Relaxed structures: LiAg3I4

In LiAg3I4, a fraction x of the Ag atoms was replaced by Na. Every composition used one cell of 8 atoms with 3 of these sites, and the atoms and the lattice relaxed.

LiAg3I4 (I-42m), relaxed in r2SCAN+rVV10 (our DFT code):
{"group": "I-42m", "cell": {"a": 6.474, "c": 12.919}, "sites": [["Ag", "2b", 0, 0, 0.5], ["Ag", "4d", 0, 0.5, 0.25], ["I", "8i", 0.2437, 0.2437, 0.8779], ["Li", "2a", 0, 0, 0]]}

LiAg3I4 (I-42m), relaxed in optB88-vdW (CP2K):
{"group": "I-42m", "cell": {"a": 6.61, "c": 13.189}, "sites": [["Ag", "2b", 0, 0, 0.5], ["Ag", "4d", 0, 0.5, 0.25], ["I", "8i", 0.2413, 0.2413, 0.879], ["Li", "2a", 0, 0, 0]]}

LiNaAg2I4 (I-42m), relaxed in PBEsol (our DFT code):
{"group": "I-42m", "cell": {"a": 6.624, "c": 12.833}, "sites": [["Ag", "4d", 0, 0.5, 0.25], ["I", "8i", 0.2303, 0.2303, 0.8695], ["Li", "2a", 0, 0, 0], ["Na", "2b", 0, 0, 0.5]]}

LiNaAg2I4 (I-42m), relaxed in r2SCAN+rVV10 (our DFT code):
{"group": "I-42m", "cell": {"a": 6.691, "c": 12.739}, "sites": [["Ag", "4d", 0, 0.5, 0.25], ["I", "8i", 0.2319, 0.2319, 0.8725], ["Li", "2a", 0, 0, 0], ["Na", "2b", 0, 0, 0.5]]}

LiNaAg2I4 (I-42m), relaxed in optB88-vdW (CP2K):
{"group": "I-42m", "cell": {"a": 6.816, "c": 12.898}, "sites": [["Ag", "4d", 0, 0.5, 0.25], ["I", "8i", 0.232, 0.232, 0.8749], ["Li", "2a", 0, 0, 0], ["Na", "2b", 0, 0, 0.5]]}

LiNa2AgI4 (I-42m), relaxed in PBEsol (our DFT code):
{"group": "I-42m", "cell": {"a": 6.606, "c": 13.837}, "sites": [["Ag", "2b", 0, 0, 0.5], ["I", "8i", 0.2468, 0.2468, 0.8902], ["Li", "2a", 0, 0, 0], ["Na", "4d", 0, 0.5, 0.25]]}

LiNa3I4 (I-42m), relaxed in PBEsol (our DFT code):
{"group": "I-42m", "cell": {"a": 6.906, "c": 13.583}, "sites": [["I", "8i", 0.2311, 0.2311, 0.8836], ["Li", "2a", 0, 0, 0], ["Na", "2b", 0, 0, 0.5], ["Na", "4d", 0, 0.5, 0.25]]}

LiNa3I4 (I-42m), relaxed in r2SCAN+rVV10 (our DFT code):
{"group": "I-42m", "cell": {"a": 6.891, "c": 13.53}, "sites": [["I", "8i", 0.2326, 0.2326, 0.8829], ["Li", "2a", 0, 0, 0], ["Na", "2b", 0, 0, 0.5], ["Na", "4d", 0, 0.5, 0.25]]}
